Relaxed structures: SnGe3

One point defect at a time was put into SnGe3: Ge vacancy (next to 3 Ge and 1 Sn); Ge interstitial. The perfect cell has 28 atoms. Its lattice was held, and the atoms relaxed.

A neutral Ge interstitial in SnGe3 (R3m), 28-atom cell, relaxed in PBEsol (GPAW):
{"group": "R3", "cell": {"a": 11.043, "c": 20.494}, "sites": [["Ge", "3a", 0, 0, 0.0041], ["Ge", "3a", 0, 0, 0.3709], ["Ge", "3a", 0, 0, 0.746], ["Ge", "3a", 0, 0, 0.8831], ["Ge", "9b", 0.0448, 0.2356, 0.5473], ["Ge", "9b", 0.0472, 0.237, 0.0375], ["Ge", "9b", 0.0493, 0.2408, 0.6671], ["Ge", "9b", 0.1346, 0.7185, 0.3694], ["Ge", "9b", 0.1469, 0.7157, 0.8794], ["Ge", "9b", 0.1534, 0.723, 0.9986], ["Sn", "3a", 0, 0, 0.4994], ["Sn", "9b", 0.0496, 0.2396, 0.1657], ["Sn", "9b", 0.1391, 0.7155, 0.5013]]}
